Relaxed structures: Ir5Rh3

The amount of Ag in Ir5Rh3 was varied, by putting it in place of one Rh atom (site 2 of 2) in cells of 32 and 16 atoms. In each cell the atoms and the lattice relaxed.

Ir5Rh3 (P4/mmm), relaxed in PBEsol (VASP):
{"group": "P4/mmm", "cell": {"a": 2.696, "c": 15.259}, "sites": [["Ir", "1b", 0, 0, 0.5], ["Ir", "2g", 0, 0, 0.2494], ["Ir", "2h", 0.5, 0.5, 0.1259], ["Rh", "1a", 0, 0, 0], ["Rh", "2h", 0.5, 0.5, 0.3758]]}

Ag substituting for Rh (site 2 of 2) in Ir5Rh3 (P4/mmm), 8.33% Ag, relaxed in r2SCAN (VASP):
{"group": "I4mm", "cell": {"a": 5.431, "c": 30.78}, "sites": [["Ag", "2a", 0, 0, 0.4373], ["Ir", "2a", 0, 0, 0.1869], ["Ir", "2a", 0, 0, 0.3132], ["Ir", "2a", 0, 0, 0.687], ["Ir", "2a", 0, 0, 0.8123], ["Ir", "4b", 0, 0.5, 0.187], ["Ir", "4b", 0, 0.5, 0.3124], ["Ir", "8c", 0.2468, 0.2468, 0.8735], ["Ir", "8c", 0.2473, 0.2473, 0.0012], ["Ir", "8c", 0.2499, 0.2499, 0.1255], ["Rh", "2a", 0, 0, 0.063], ["Rh", "2a", 0, 0, 0.5621], ["Rh", "2a", 0, 0, 0.9379], ["Rh", "4b", 0, 0.5, 0.0628], ["Rh", "4b", 0, 0.5, 0.438], ["Rh", "8c", 0.2499, 0.2499, 0.2498]]}

Ag substituting for Rh (site 2 of 2) in Ir5Rh3 (P4/mmm), 8.33% Ag, relaxed in PBEsol (VASP):
{"group": "I4mm", "cell": {"a": 5.4, "c": 30.596}, "sites": [["Ag", "2a", 0, 0, 0.4374], ["Ir", "2a", 0, 0, 0.187], ["Ir", "2a", 0, 0, 0.3131], ["Ir", "2a", 0, 0, 0.687], ["Ir", "2a", 0, 0, 0.8124], ["Ir", "4b", 0, 0.5, 0.187], ["Ir", "4b", 0, 0.5, 0.3124], ["Ir", "8c", 0.2471, 0.2471, 0.8737], ["Ir", "8c", 0.2475, 0.2475, 0.0011], ["Ir", "8c", 0.2499, 0.2499, 0.1254], ["Rh", "2a", 0, 0, 0.0629], ["Rh", "2a", 0, 0, 0.5621], ["Rh", "2a", 0, 0, 0.9379], ["Rh", "4b", 0, 0.5, 0.0628], ["Rh", "4b", 0, 0.5, 0.4379], ["Rh", "8c", 0.25, 0.25, 0.2498]]}

Ag substituting for Rh (site 2 of 2) in Ir5Rh3 (P4/mmm), 16.7% Ag, relaxed in r2SCAN (VASP):
16
Lattice="-2.7182 2.7182 0 -2.7182 -2.7182 0 2.7182 0 15.4747" pbc="T T T"
Ir -1.359 -1.359 1.93
Ir -1.359 1.359 1.902
Ir -2.718 0 3.776
Ir 0 0 3.776
Ag -1.359 -1.359 5.799
Rh -1.359 1.359 5.825
Ir -2.718 0 7.821
Ir 0 0 7.821
Rh -1.359 -1.359 9.686
Rh -1.359 1.359 9.708
Ir -2.718 0 11.632
Ir 0 0 11.632
Ir -1.359 -1.359 13.533
Ir -1.359 1.359 13.514
Rh -2.718 0 15.459
Rh 0 0 15.459

Ag substituting for Rh (site 2 of 2) in Ir5Rh3 (P4/mmm), 16.7% Ag, relaxed in PBEsol (VASP):
16
Lattice="-2.7029 2.7029 0 -2.7029 -2.7029 0 2.7029 0 15.3723" pbc="T T T"
Ir -1.351 -1.351 1.916
Ir -1.351 1.351 1.891
Ir -2.703 0 3.758
Ir 0 0 3.758
Ag -1.351 -1.351 5.764
Rh -1.351 1.351 5.782
Ir -2.703 0 7.764
Ir 0 0 7.764
Rh -1.351 -1.351 9.62
Rh -1.351 1.351 9.64
Ir -2.703 0 11.551
Ir 0 0 11.551
Ir -1.351 -1.351 13.444
Ir -1.351 1.351 13.429
Rh -2.703 0 15.358
Rh 0 0 15.358
